Relaxed structures: Pr2Pt2In

Films of Pr2Pt2In with (100) faces were cut to different thicknesses. Each has the bulk's composition, and bare surfaces. The in-plane lattice was held at the bulk's, and all atoms relaxed.

The (100) surface of Pr2Pt2In (P4/mbm), 3.9 Å film, spin-polarized, relaxed in PBEsol:
5
Lattice="7.7046 0 0 0 3.7547 0 0 0 15.6211" pbc="T T F"
Pr 7.06 0 6.213
Pt 1.315 1.877 7.473
In 3.852 1.877 7.811
Pt 6.39 1.877 8.148
Pr 0.644 0 9.408

The (100) surface of Pr2Pt2In (P4/mbm), 7.7 Å film, spin-polarized, relaxed in PBEsol:
10
Lattice="7.7046 0 0 0 3.7547 0 0 0 19.4729" pbc="T T F"
Pr 6.578 0 6.562
Pt 1.079 1.877 6.95
In 3.798 1.877 7.821
Pt 6.544 1.877 8.758
Pr 1.262 0 9.108
Pr 5.115 0 10.365
Pt 2.692 1.877 10.715
In 7.65 1.877 11.652
Pt 4.932 1.877 12.523
Pr 2.726 0 12.911
